Relaxed structures: Cd2GeSe4

One point defect at a time was put into Cd2GeSe4: Cd-on-Ge antisite; Cd interstitial; O interstitial. The perfect cell has 35 atoms. Its lattice was held, and the atoms relaxed.

Cd2GeSe4 (I-4), relaxed in r2SCAN+D3(BJ):
{"group": "I-4", "cell": {"a": 5.715, "c": 11.329}, "sites": [["Cd", "2a", 0, 0, 0], ["Cd", "2c", 0, 0.5, 0.25], ["Ge", "2b", 0, 0, 0.5], ["Se", "8g", 0.1962, 0.7424, 0.6308]]}

A neutral Cd-on-Ge antisite in Cd2GeSe4 (I-4), 35-atom cell, spin-polarized, relaxed in r2SCAN:
{"group": "I-4", "cell": {"a": 12.855, "c": 11.489}, "sites": [["Cd", "2a", 0, 0, 0], ["Cd", "2b", 0, 0, 0.5], ["Cd", "2c", 0, 0.5, 0.25], ["Cd", "8g", 0.0958, 0.7951, 0.7515], ["Cd", "8g", 0.097, 0.3014, 0.5022], ["Ge", "8g", 0.1028, 0.2989, 0.0021], ["Se", "8g", 0.0263, 0.6347, 0.8756], ["Se", "8g", 0.0405, 0.1682, 0.1305], ["Se", "8g", 0.0701, 0.1437, 0.6413], ["Se", "8g", 0.0702, 0.6646, 0.368], ["Se", "8g", 0.2338, 0.2393, 0.8717]]}

A neutral Cd-on-Ge antisite in Cd2GeSe4 (I-4), 35-atom cell, spin-polarized, relaxed in PBEsol (doubtful):
{"group": "I-4", "cell": {"a": 12.706, "c": 11.257}, "sites": [["Cd", "2a", 0, 0, 0], ["Cd", "2b", 0, 0, 0.5], ["Cd", "2c", 0, 0.5, 0.25], ["Cd", "8g", 0.0962, 0.7969, 0.7517], ["Cd", "8g", 0.0971, 0.2984, 0.5053], ["Ge", "8g", 0.1025, 0.2996, 0.0011], ["Se", "8g", 0.0273, 0.6311, 0.8703], ["Se", "8g", 0.0356, 0.1692, 0.1335], ["Se", "8g", 0.0689, 0.6682, 0.3658], ["Se", "8g", 0.0741, 0.1395, 0.6473], ["Se", "8g", 0.2348, 0.236, 0.8686]]}

A neutral Cd interstitial in Cd2GeSe4 (I-4), 35-atom cell, relaxed in r2SCAN:
{"group": "I-4", "cell": {"a": 12.855, "c": 11.489}, "sites": [["Cd", "2a", 0, 0, 0], ["Cd", "2b", 0, 0, 0.5], ["Cd", "2c", 0, 0.5, 0.25], ["Cd", "8g", 0.0977, 0.7874, 0.7342], ["Cd", "8g", 0.1003, 0.3086, 0.991], ["Ge", "2d", 0, 0.5, 0.75], ["Ge", "8g", 0.1045, 0.7986, 0.2579], ["Se", "8g", 0.0345, 0.666, 0.3825], ["Se", "8g", 0.0477, 0.1547, 0.137], ["Se", "8g", 0.0659, 0.6302, 0.8779], ["Se", "8g", 0.0684, 0.1655, 0.6121], ["Se", "8g", 0.2277, 0.7383, 0.1153]]}

A neutral Cd interstitial in Cd2GeSe4 (I-4), 35-atom cell, relaxed in PBEsol:
{"group": "I-4", "cell": {"a": 12.706, "c": 11.257}, "sites": [["Cd", "2a", 0, 0, 0], ["Cd", "2b", 0, 0, 0.5], ["Cd", "2c", 0, 0.5, 0.25], ["Cd", "8g", 0.0971, 0.7859, 0.731], ["Cd", "8g", 0.0996, 0.3081, 0.99], ["Ge", "2d", 0, 0.5, 0.75], ["Ge", "8g", 0.1055, 0.7979, 0.2592], ["Se", "8g", 0.0307, 0.6658, 0.3871], ["Se", "8g", 0.0489, 0.1545, 0.1391], ["Se", "8g", 0.0698, 0.1698, 0.6059], ["Se", "8g", 0.0701, 0.6308, 0.8814], ["Se", "8g", 0.2266, 0.7346, 0.1101]]}

A neutral O interstitial in Cd2GeSe4 (I-4), 35-atom cell, relaxed in r2SCAN:
36
Lattice="-8.6234 2.8745 -5.7443 8.6234 -2.8745 -5.7443 -2.8745 -8.6234 5.7443" pbc="T T T"
Cd -3.057 0.108 -8.783
Se -1.32 -1.358 -7.489
Se 1.17 -4.198 -7.182
Se -4.703 1.481 -7.226
Cd -2.834 -2.793 -5.814
Ge 0.003 -5.675 -5.727
Cd 2.949 -2.884 -5.653
Ge -5.756 -0.039 -5.708
O 0.693 -1.272 -5.345
Se -4.277 -6.87 -4.282
Se 1.437 -6.878 -4.253
Se 4.276 -4.717 -4.269
Se -1.419 -4.463 -4.27
Se -7.232 1.12 -4.251
Se -4.225 -1.104 -4.249
Se 1.81 -1.235 -3.841
Cd -0.014 -8.647 -2.883
Cd -5.728 -2.784 -2.841
Cd 0.13 -2.94 -2.717
Se -1.705 -7.067 -1.583
Se 4.054 -7.151 -1.512
Se -9.754 -4.286 -1.456
Se -4.024 -4.338 -1.511
Se -1.698 -1.441 -1.48
Se 1.723 -10.058 -1.446
Se 1.792 -4.478 -1.375
Ge -3.057 -8.517 -0.298
Ge 2.907 -8.576 -0.008
Cd -11.485 -5.745 0
Cd -5.787 -5.693 -0.024
Ge -2.851 -2.911 -0.012
Cd -0.012 -5.821 0.07
Se -4.338 -7.472 1.399
Se 1.483 -7.46 1.535
Se -1.391 -4.047 1.48
Cd -2.872 -5.77 2.844

A neutral O interstitial in Cd2GeSe4 (I-4), 35-atom cell, relaxed in PBEsol:
36
Lattice="-8.5236 2.8412 -5.6286 8.5236 -2.8412 -5.6286 -2.8412 -8.5236 5.6286" pbc="T T T"
Cd -3.001 0.085 -8.617
Se -1.27 -1.397 -7.372
Se 1.138 -4.101 -7.073
Se -4.668 1.484 -7.136
Cd -2.804 -2.764 -5.694
Ge 0 -5.606 -5.615
Ge -5.701 -0.048 -5.596
Cd 2.919 -2.839 -5.535
O 0.73 -1.252 -5.218
Se -4.186 -6.768 -4.156
Se 1.457 -6.783 -4.129
Se 4.179 -4.689 -4.143
Se -1.443 -4.428 -4.138
Se -4.137 -1.066 -4.127
Se -7.199 1.088 -4.129
Se 1.855 -1.205 -3.681
Cd -0.025 -8.545 -2.823
Cd -5.669 -2.744 -2.787
Cd 0.131 -2.9 -2.643
Se -1.711 -6.93 -1.601
Se 1.724 -9.98 -1.461
Se 3.985 -7.024 -1.525
Se -9.613 -4.284 -1.476
Se -3.961 -4.325 -1.535
Se -1.706 -1.381 -1.495
Se 1.788 -4.484 -1.387
Ge -3.019 -8.414 -0.288
Ge 2.87 -8.473 -0.008
Cd -11.353 -5.674 -0.008
Cd -5.722 -5.616 -0.034
Ge -2.824 -2.878 -0.015
Cd -0.021 -5.758 0.069
Se -4.342 -7.395 1.407
Se -1.337 -3.977 1.492
Se 1.421 -7.395 1.552
Cd -2.84 -5.705 2.787

A neutral O interstitial in Cd2GeSe4 (I-4), 35-atom cell, relaxed in r2SCAN+D3(BJ):
36
Lattice="-8.5728 2.8576 -5.6645 8.5728 -2.8576 -5.6645 -2.8576 -8.5728 5.6645" pbc="T T T"
Cd -3.043 0.11 -8.674
Se -1.306 -1.368 -7.412
Se 1.144 -4.155 -7.101
Se -4.683 1.485 -7.133
Cd -2.817 -2.778 -5.735
Ge 0.003 -5.638 -5.644
Cd 2.925 -2.858 -5.583
Ge -5.724 -0.044 -5.627
O 0.7 -1.274 -5.269
Se -4.233 -6.813 -4.205
Se 1.443 -6.825 -4.171
Se 4.228 -4.699 -4.199
Se -1.428 -4.446 -4.19
Se -4.184 -1.086 -4.172
Se -7.208 1.099 -4.176
Se 1.819 -1.213 -3.759
Cd -0.014 -8.601 -2.843
Cd -5.697 -2.765 -2.798
Cd 0.128 -2.916 -2.672
Se -1.707 -7.016 -1.577
Se 4.023 -7.096 -1.512
Se -3.99 -4.328 -1.508
Se -1.705 -1.411 -1.479
Se 1.732 -10.015 -1.446
Se 1.794 -4.47 -1.373
Se -9.68 -4.275 -1.449
Ge -3.042 -8.476 -0.299
Ge 2.893 -8.523 -0.009
Cd -11.417 -5.71 0
Cd -5.748 -5.658 -0.015
Ge -2.837 -2.89 -0.014
Cd -0.014 -5.79 0.07
Se -4.324 -7.447 1.399
Se 1.462 -7.427 1.532
Se -1.369 -4.008 1.474
Cd -2.85 -5.74 2.802
